Relaxed structures: Ge3N4

One point defect at a time was put into Ge3N4: Ge vacancy; Cu interstitial. The perfect cell has 28 atoms. Its lattice was held, and the atoms relaxed.

A neutral Cu interstitial in Ge3N4 (P63/m), 28-atom cell, relaxed in PBEsol (VASP):
{"group": "P-6", "cell": {"a": 8.05, "c": 6.165}, "sites": [["Cu", "1b", 0, 0, 0.5], ["Ge", "3j", 0.1682, 0.7586, 0], ["Ge", "3k", 0.1637, 0.7546, 0.5], ["Ge", "6l", 0.4042, 0.1684, 0.2485], ["N", "1c", "1/3", "2/3", 0], ["N", "1d", "1/3", "2/3", 0.5], ["N", "2i", "2/3", "1/3", 0.2571], ["N", "3j", 0.3111, 0.0243, 0], ["N", "3k", 0.2779, 0.0244, 0.5], ["N", "6l", 0.0225, 0.6695, 0.2484]]}
